Relaxed structures: Cs2Tl3Br5

In Cs2Tl3Br5, one Tl atom in 9 (6-fold site) was replaced by Zn, In or Pb. All runs used one cell of 30 atoms, in which the atoms and the lattice relaxed.

Cs2Tl3Br5 (C2/m), relaxed in r2SCAN (our DFT code):
{"group": "C2/m", "cell": {"a": 17.516, "b": 4.781, "c": 12.463, "beta": 126.17}, "sites": [["Br", "2d", 0, 0.5, 0.5], ["Br", "4i", 0.094, 0.5, 0.9176], ["Br", "4i", 0.2043, 0, 0.3039], ["Cs", "4i", 0.1675, 0, 0.7651], ["Tl", "2a", 0, 0, 0], ["Tl", "4i", 0.1138, 0.5, 0.3698]]}

Cs2Tl3Br5 (C2/m), relaxed in r2SCAN+rVV10 (our DFT code):
{"group": "C2/m", "cell": {"a": 17.485, "b": 4.64, "c": 12.353, "beta": 126.56}, "sites": [["Br", "2d", 0, 0.5, 0.5], ["Br", "4i", 0.096, 0.5, 0.9202], ["Br", "4i", 0.2061, 0, 0.3041], ["Cs", "4i", 0.1669, 0, 0.7655], ["Tl", "2a", 0, 0, 0], ["Tl", "4i", 0.113, 0.5, 0.3695]]}

Cs2Tl3Br5 (C2/m), relaxed in AM05 (SIESTA):
{"group": "C2/m", "cell": {"a": 17.322, "b": 4.85, "c": 12.379, "beta": 125.83}, "sites": [["Br", "2d", 0, 0.5, 0.5], ["Br", "4i", 0.0927, 0.5, 0.9154], ["Br", "4i", 0.2042, 0, 0.3036], ["Cs", "4i", 0.1673, 0, 0.7653], ["Tl", "2a", 0, 0, 0], ["Tl", "4i", 0.1151, 0.5, 0.3702]]}

Zn substituting for Tl (6-fold site) in Cs2Tl3Br5 (C2/m), 1 in 9, spin-polarized, relaxed in r2SCAN (our DFT code):
30
Lattice="8.6162 -7.0315 -0.2914 8.6162 7.0315 -0.2914 -7.5749 0 10.5195" pbc="T T T"
Tl 8.838 -2.477 -0.288
Tl 8.838 2.474 -0.288
Zn 16.187 -0.002 -0.168
Br 6.278 -5.028 0.671
Br 6.278 5.024 0.671
Br 6.525 -0.002 0.803
Br 0.987 -0.002 1.663
Cs 12.339 -0.002 2.091
Cs 3.949 -2.411 2.17
Cs 3.949 2.407 2.17
Br 9.786 -2.415 2.836
Br 9.786 2.412 2.836
Tl 7.809 -0.002 3.568
Tl 7.79 -5.134 3.824
Tl 7.79 5.13 3.824
Br 4.639 -0.002 4.77
Br 4.861 -4.723 4.979
Br 4.861 4.719 4.979
Tl 1.573 -0.002 6.17
Tl 2 -4.994 6.437
Tl 2 4.991 6.437
Br 0.005 -2.607 7.2
Br 0.005 2.603 7.2
Cs 5.712 -2.199 7.48
Cs 5.712 2.195 7.48
Br 8.65 -0.002 7.923
Cs -2.675 -0.002 7.978
Br 3.59 -4.476 9.071
Br 3.59 4.472 9.071
Br 3.174 -0.002 9.276

Zn substituting for Tl (6-fold site) in Cs2Tl3Br5 (C2/m), 1 in 9, spin-polarized, relaxed in PBEsol (our DFT code):
30
Lattice="8.4199 -7.0025 -0.2475 8.4199 7.0025 -0.2475 -7.3578 0 10.2492" pbc="T T T"
Tl 8.626 -2.42 -0.243
Tl 8.626 2.416 -0.243
Zn 15.858 -0.002 -0.102
Br 6.169 -5.003 0.693
Br 6.169 4.999 0.693
Br 6.36 -0.002 0.809
Br 1.041 -0.002 1.64
Cs 12.062 -0.002 2.09
Cs 3.881 -2.41 2.158
Cs 3.881 2.406 2.158
Br 9.563 -2.413 2.826
Br 9.563 2.409 2.826
Tl 7.644 -0.002 3.533
Tl 7.647 -5.131 3.75
Tl 7.647 5.127 3.75
Br 4.569 -0.002 4.693
Br 4.779 -4.716 4.875
Br 4.779 4.712 4.875
Tl 1.556 -0.002 6.033
Tl 1.959 -4.904 6.297
Tl 1.959 4.9 6.297
Br -0.005 -2.536 7.047
Br -0.005 2.532 7.047
Cs 5.63 -2.203 7.327
Cs 5.63 2.199 7.327
Br 8.503 -0.002 7.726
Cs -2.649 -0.002 7.798
Br 3.537 -4.416 8.913
Br 3.537 4.412 8.913
Br 3.149 -0.002 9.042

Zn substituting for Tl (6-fold site) in Cs2Tl3Br5 (C2/m), 1 in 9, spin-polarized, relaxed in r2SCAN+rVV10 (our DFT code):
30
Lattice="8.5262 -6.7511 -0.3765 8.5262 6.7511 -0.3765 -7.5987 0 10.5462" pbc="T T T"
Tl 8.732 -2.462 -0.38
Tl 8.732 2.458 -0.38
Zn 15.997 -0.002 -0.307
Br 6.155 -4.763 0.609
Br 6.155 4.759 0.609
Br 6.518 -0.002 0.775
Br 0.96 -0.002 1.708
Cs 12.164 -0.002 1.94
Cs 3.908 -2.291 2.096
Cs 3.908 2.288 2.096
Br 9.663 -2.397 2.72
Br 9.663 2.393 2.72
Tl 7.72 -0.002 3.579
Tl 7.636 -4.884 3.721
Tl 7.636 4.881 3.721
Br 4.597 -0.002 4.697
Br 4.735 -4.531 4.92
Br 4.735 4.527 4.92
Tl 1.533 -0.002 6.044
Tl 1.924 -4.927 6.331
Tl 1.924 4.923 6.331
Br -0.036 -2.566 7.132
Br -0.036 2.562 7.132
Cs 5.523 -2.119 7.431
Cs 5.523 2.115 7.431
Br 8.429 -0.002 7.833
Cs -2.614 -0.002 7.968
Br 3.448 -4.428 8.977
Br 3.448 4.424 8.977
Br 3.028 -0.002 9.206

Zn substituting for Tl (6-fold site) in Cs2Tl3Br5 (C2/m), 1 in 9, spin-polarized, relaxed in AM05 (SIESTA):
30
Lattice="8.5749 -7.2576 -0.1558 8.5749 7.2576 -0.1558 -7.3829 0 10.2219" pbc="T T T"
Tl 8.805 -2.427 -0.135
Tl 8.805 2.423 -0.135
Zn 16.203 -0.002 -0.021
Br 6.332 -5.251 0.71
Br 6.332 5.247 0.71
Br 6.42 -0.002 0.849
Br 1.086 -0.002 1.584
Cs 3.962 -2.501 2.239
Cs 3.962 2.497 2.239
Cs 12.327 -0.002 2.254
Br 9.774 -2.465 2.997
Br 9.774 2.461 2.997
Tl 7.789 -0.002 3.581
Tl 7.86 -5.321 3.813
Tl 7.86 5.318 3.813
Br 4.703 -0.002 4.78
Br 4.921 -4.883 4.94
Br 4.921 4.879 4.94
Tl 1.622 -0.002 6.132
Tl 2.06 -4.892 6.407
Tl 2.06 4.888 6.407
Br -0.01 -2.537 7.132
Br -0.01 2.533 7.132
Cs 5.846 -2.285 7.415
Cs 5.846 2.281 7.415
Br 8.802 -0.002 7.731
Cs -2.739 -0.002 7.834
Br 3.724 -4.477 9.043
Br 3.724 4.473 9.043
Br 3.367 -0.002 9.174

In substituting for Tl (6-fold site) in Cs2Tl3Br5 (C2/m), 1 in 9, relaxed in r2SCAN (our DFT code):
{"group": "C2/m", "cell": {"a": 17.521, "b": 14.339, "c": 12.445, "beta": 126.17}, "sites": [["Br", "2d", 0, 0.5, 0.5], ["Br", "4h", 0, 0.1665, 0.5], ["Br", "4i", 0.0935, 0.5, 0.9172], ["Br", "4i", 0.2039, 0, 0.302], ["Br", "8j", 0.0942, 0.166, 0.9184], ["Br", "8j", 0.2044, 0.3332, 0.3042], ["Cs", "4i", 0.1676, 0, 0.7653], ["Cs", "8j", 0.1671, 0.3332, 0.765], ["In", "2a", 0, 0, 0], ["Tl", "4g", 0, 0.3331, 0], ["Tl", "4i", 0.1144, 0.5, 0.3707], ["Tl", "8j", 0.1136, 0.1662, 0.3691]]}

In substituting for Tl (6-fold site) in Cs2Tl3Br5 (C2/m), 1 in 9, relaxed in PBEsol (our DFT code):
{"group": "C2/m", "cell": {"a": 17.132, "b": 14.202, "c": 12.188, "beta": 125.99}, "sites": [["Br", "2d", 0, 0.5, 0.5], ["Br", "4h", 0, 0.1665, 0.5], ["Br", "4i", 0.0932, 0.5, 0.9171], ["Br", "4i", 0.2039, 0, 0.3012], ["Br", "8j", 0.0938, 0.1658, 0.9185], ["Br", "8j", 0.2047, 0.3333, 0.3036], ["Cs", "4i", 0.1672, 0, 0.7652], ["Cs", "8j", 0.1668, 0.3332, 0.7649], ["In", "2a", 0, 0, 0], ["Tl", "4g", 0, 0.3333, 0], ["Tl", "4i", 0.1152, 0.5, 0.3707], ["Tl", "8j", 0.1142, 0.1663, 0.3689]]}

In substituting for Tl (6-fold site) in Cs2Tl3Br5 (C2/m), 1 in 9, relaxed in r2SCAN+rVV10 (our DFT code):
{"group": "C2/m", "cell": {"a": 17.497, "b": 13.92, "c": 12.333, "beta": 126.54}, "sites": [["Br", "2d", 0, 0.5, 0.5], ["Br", "4h", 0, 0.1664, 0.5], ["Br", "4i", 0.0953, 0.5, 0.9197], ["Br", "4i", 0.206, 0, 0.3022], ["Br", "8j", 0.0962, 0.1658, 0.921], ["Br", "8j", 0.2062, 0.333, 0.3045], ["Cs", "4i", 0.1672, 0, 0.7657], ["Cs", "8j", 0.1664, 0.3331, 0.7655], ["In", "2a", 0, 0, 0], ["Tl", "4g", 0, 0.333, 0], ["Tl", "4i", 0.1137, 0.5, 0.3707], ["Tl", "8j", 0.1128, 0.1659, 0.3688]]}

In substituting for Tl (6-fold site) in Cs2Tl3Br5 (C2/m), 1 in 9, relaxed in AM05 (SIESTA):
{"group": "C2/m", "cell": {"a": 17.326, "b": 14.547, "c": 12.363, "beta": 125.85}, "sites": [["Br", "2d", 0, 0.5, 0.5], ["Br", "4h", 0, 0.1666, 0.5], ["Br", "4i", 0.0922, 0.5, 0.9149], ["Br", "4i", 0.2034, 0, 0.3017], ["Br", "8j", 0.0927, 0.1659, 0.9163], ["Br", "8j", 0.2043, 0.3333, 0.3039], ["Cs", "4i", 0.1674, 0, 0.7654], ["Cs", "8j", 0.1671, 0.3332, 0.7651], ["In", "2a", 0, 0, 0], ["Tl", "4g", 0, 0.3332, 0], ["Tl", "4i", 0.1158, 0.5, 0.3711], ["Tl", "8j", 0.1149, 0.1664, 0.3695]]}

Pb substituting for Tl (6-fold site) in Cs2Tl3Br5 (C2/m), 1 in 9, relaxed in r2SCAN (our DFT code):
{"group": "C2/m", "cell": {"a": 17.569, "b": 13.785, "c": 12.811, "beta": 127.3}, "sites": [["Br", "2d", 0, 0.5, 0.5], ["Br", "4h", 0, 0.1633, 0.5], ["Br", "4i", 0.0871, 0.5, 0.904], ["Br", "4i", 0.1947, 0, 0.268], ["Br", "8j", 0.0845, 0.1529, 0.9183], ["Br", "8j", 0.2035, 0.3315, 0.2939], ["Cs", "4i", 0.17, 0, 0.7688], ["Cs", "8j", 0.1634, 0.3301, 0.7662], ["Pb", "2a", 0, 0, 0], ["Tl", "4g", 0, 0.3364, 0], ["Tl", "4i", 0.1211, 0.5, 0.3874], ["Tl", "8j", 0.1219, 0.1603, 0.3919]]}

Pb substituting for Tl (6-fold site) in Cs2Tl3Br5 (C2/m), 1 in 9, relaxed in PBEsol (our DFT code):
{"group": "C2/m", "cell": {"a": 17.183, "b": 13.635, "c": 12.553, "beta": 127.14}, "sites": [["Br", "2d", 0, 0.5, 0.5], ["Br", "4h", 0, 0.1624, 0.5], ["Br", "4i", 0.0851, 0.5, 0.9035], ["Br", "4i", 0.1975, 0, 0.2691], ["Br", "8j", 0.0855, 0.1528, 0.918], ["Br", "8j", 0.2035, 0.3298, 0.2949], ["Cs", "4i", 0.1708, 0, 0.7681], ["Cs", "8j", 0.1618, 0.33, 0.7652], ["Pb", "2a", 0, 0, 0], ["Tl", "4g", 0, 0.335, 0], ["Tl", "4i", 0.1232, 0.5, 0.3884], ["Tl", "8j", 0.1221, 0.1575, 0.3909]]}

Pb substituting for Tl (6-fold site) in Cs2Tl3Br5 (C2/m), 1 in 9, relaxed in r2SCAN+rVV10 (our DFT code):
{"group": "C2/m", "cell": {"a": 17.545, "b": 13.286, "c": 12.802, "beta": 127.95}, "sites": [["Br", "2d", 0, 0.5, 0.5], ["Br", "4h", 0, 0.1623, 0.5], ["Br", "4i", 0.0888, 0.5, 0.904], ["Br", "4i", 0.1959, 0, 0.2698], ["Br", "8j", 0.0862, 0.1552, 0.9194], ["Br", "8j", 0.2039, 0.3311, 0.2938], ["Cs", "4i", 0.171, 0, 0.7719], ["Cs", "8j", 0.1639, 0.3289, 0.7678], ["Pb", "2a", 0, 0, 0], ["Tl", "4g", 0, 0.3388, 0], ["Tl", "4i", 0.1213, 0.5, 0.3908], ["Tl", "8j", 0.1207, 0.1611, 0.3918]]}

Pb substituting for Tl (6-fold site) in Cs2Tl3Br5 (C2/m), 1 in 9, relaxed in AM05 (SIESTA):
{"group": "C2/m", "cell": {"a": 17.26, "b": 14.18, "c": 12.611, "beta": 126.43}, "sites": [["Br", "2d", 0, 0.5, 0.5], ["Br", "4h", 0, 0.1631, 0.5], ["Br", "4i", 0.0861, 0.5, 0.9069], ["Br", "4i", 0.1979, 0, 0.2676], ["Br", "8j", 0.0842, 0.1509, 0.9164], ["Br", "8j", 0.2033, 0.3288, 0.2964], ["Cs", "4i", 0.1704, 0, 0.7651], ["Cs", "8j", 0.1608, 0.3315, 0.7639], ["Pb", "2a", 0, 0, 0], ["Tl", "4g", 0, 0.3337, 0], ["Tl", "4i", 0.1259, 0.5, 0.384], ["Tl", "8j", 0.1223, 0.1545, 0.3875]]}
